Relaxed structures: InGaAl2N4

Biaxial strain was applied to InGaAl2N4 in the (001) plane. Positive strain is tensile. The atoms and the rest of the lattice relaxed, so that the only stress is the imposed one.

InGaAl2N4 (P-42m), relaxed in PBEsol+D3(BJ) (GPAW):
{"group": "P-42m", "cell": {"a": 4.552, "c": 4.54}, "sites": [["Al", "2f", 0, 0.5, 0.5], ["Ga", "1a", 0, 0, 0], ["In", "1d", 0.5, 0.5, 0], ["N", "4n", 0.2383, 0.2383, 0.7236]]}

InGaAl2N4 (P-42m), relaxed in vdW-DF (SIESTA):
{"group": "P-42m", "cell": {"a": 4.65, "c": 4.651}, "sites": [["Al", "2f", 0, 0.5, 0.5], ["Ga", "1a", 0, 0, 0], ["In", "1d", 0.5, 0.5, 0], ["N", "4n", 0.2365, 0.2365, 0.7213]]}

InGaAl2N4 (P-42m), -1% biaxial strain in the (001) plane, relaxed in r2SCAN (VASP):
{"group": "P-42m", "cell": {"a": 4.512, "c": 4.609}, "sites": [["Al", "2f", 0, 0.5, 0.5], ["Ga", "1a", 0, 0, 0], ["In", "1d", 0.5, 0.5, 0], ["N", "4n", 0.2361, 0.2361, 0.7244]]}

InGaAl2N4 (P-42m), -1% biaxial strain in the (001) plane, relaxed in PBEsol (Quantum ESPRESSO):
{"group": "P-42m", "cell": {"a": 4.517, "c": 4.601}, "sites": [["Al", "2f", 0, 0.5, 0.5], ["Ga", "1a", 0, 0, 0], ["In", "1d", 0.5, 0.5, 0], ["N", "4n", 0.2358, 0.2358, 0.7255]]}

InGaAl2N4 (P-42m), -1% biaxial strain in the (001) plane, relaxed in PBEsol+D3(BJ) (GPAW):
{"group": "P-42m", "cell": {"a": 4.506, "c": 4.596}, "sites": [["Al", "2f", 0, 0.5, 0.5], ["Ga", "1a", 0, 0, 0], ["In", "1d", 0.5, 0.5, 0], ["N", "4n", 0.2382, 0.2382, 0.7241]]}

InGaAl2N4 (P-42m), -1% biaxial strain in the (001) plane, relaxed in vdW-DF (SIESTA):
{"group": "P-42m", "cell": {"a": 4.604, "c": 4.702}, "sites": [["Al", "2f", 0, 0.5, 0.5], ["Ga", "1a", 0, 0, 0], ["In", "1d", 0.5, 0.5, 0], ["N", "4n", 0.2363, 0.2363, 0.7218]]}

InGaAl2N4 (P-42m), +1% biaxial strain in the (001) plane, relaxed in r2SCAN (VASP):
{"group": "P-42m", "cell": {"a": 4.604, "c": 4.505}, "sites": [["Al", "2f", 0, 0.5, 0.5], ["Ga", "1a", 0, 0, 0], ["In", "1d", 0.5, 0.5, 0], ["N", "4n", 0.2364, 0.2364, 0.7236]]}

InGaAl2N4 (P-42m), +1% biaxial strain in the (001) plane, relaxed in PBEsol+D3(BJ) (GPAW):
{"group": "P-42m", "cell": {"a": 4.597, "c": 4.482}, "sites": [["Al", "2f", 0, 0.5, 0.5], ["Ga", "1a", 0, 0, 0], ["In", "1d", 0.5, 0.5, 0], ["N", "4n", 0.2384, 0.2384, 0.7231]]}

InGaAl2N4 (P-42m), +1% biaxial strain in the (001) plane, relaxed in vdW-DF (SIESTA):
{"group": "P-42m", "cell": {"a": 4.697, "c": 4.599}, "sites": [["Al", "2f", 0, 0.5, 0.5], ["Ga", "1a", 0, 0, 0], ["In", "1d", 0.5, 0.5, 0], ["N", "4n", 0.2366, 0.2366, 0.7208]]}

InGaAl2N4 (P-42m), +2% biaxial strain in the (001) plane, relaxed in r2SCAN (VASP):
{"group": "P-42m", "cell": {"a": 4.649, "c": 4.45}, "sites": [["Al", "2f", 0, 0.5, 0.5], ["Ga", "1a", 0, 0, 0], ["In", "1d", 0.5, 0.5, 0], ["N", "4n", 0.2366, 0.2366, 0.7231]]}

InGaAl2N4 (P-42m), +2% biaxial strain in the (001) plane, relaxed in PBEsol (Quantum ESPRESSO):
{"group": "P-42m", "cell": {"a": 4.653, "c": 4.438}, "sites": [["Al", "2f", 0, 0.5, 0.5], ["Ga", "1a", 0, 0, 0], ["In", "1d", 0.5, 0.5, 0], ["N", "4n", 0.2363, 0.2363, 0.7241]]}

InGaAl2N4 (P-42m), +2% biaxial strain in the (001) plane, relaxed in PBEsol+D3(BJ) (GPAW):
{"group": "P-42m", "cell": {"a": 4.643, "c": 4.423}, "sites": [["Al", "2f", 0, 0.5, 0.5], ["Ga", "1a", 0, 0, 0], ["In", "1d", 0.5, 0.5, 0], ["N", "4n", 0.2385, 0.2385, 0.7225]]}

InGaAl2N4 (P-42m), +2% biaxial strain in the (001) plane, relaxed in vdW-DF (SIESTA):
{"group": "P-42m", "cell": {"a": 4.743, "c": 4.546}, "sites": [["Al", "2f", 0, 0.5, 0.5], ["Ga", "1a", 0, 0, 0], ["In", "1d", 0.5, 0.5, 0], ["N", "4n", 0.2368, 0.2368, 0.7202]]}

InGaAl2N4 (P-42m), +2% biaxial strain in the (001) plane, other dimensions held, relaxed in r2SCAN (VASP):
{"group": "P-42m", "cell": {"a": 4.649, "c": 4.558}, "sites": [["Al", "2f", 0, 0.5, 0.5], ["Ga", "1a", 0, 0, 0], ["In", "1d", 0.5, 0.5, 0], ["N", "4n", 0.2367, 0.2367, 0.7239]]}

InGaAl2N4 (P-42m), +2% biaxial strain in the (001) plane, other dimensions held, relaxed in PBEsol (Quantum ESPRESSO):
{"group": "P-42m", "cell": {"a": 4.653, "c": 4.549}, "sites": [["Al", "2f", 0, 0.5, 0.5], ["Ga", "1a", 0, 0, 0], ["In", "1d", 0.5, 0.5, 0], ["N", "4n", 0.2364, 0.2364, 0.7249]]}

InGaAl2N4 (P-42m), +2% biaxial strain in the (001) plane, other dimensions held, relaxed in PBEsol+D3(BJ) (GPAW):
{"group": "P-42m", "cell": {"a": 4.643, "c": 4.54}, "sites": [["Al", "2f", 0, 0.5, 0.5], ["Ga", "1a", 0, 0, 0], ["In", "1d", 0.5, 0.5, 0], ["N", "4n", 0.2385, 0.2385, 0.7236]]}

InGaAl2N4 (P-42m), +2% biaxial strain in the (001) plane, other dimensions held, relaxed in vdW-DF (SIESTA):
{"group": "P-42m", "cell": {"a": 4.743, "c": 4.651}, "sites": [["Al", "2f", 0, 0.5, 0.5], ["Ga", "1a", 0, 0, 0], ["In", "1d", 0.5, 0.5, 0], ["N", "4n", 0.2369, 0.2369, 0.7209]]}
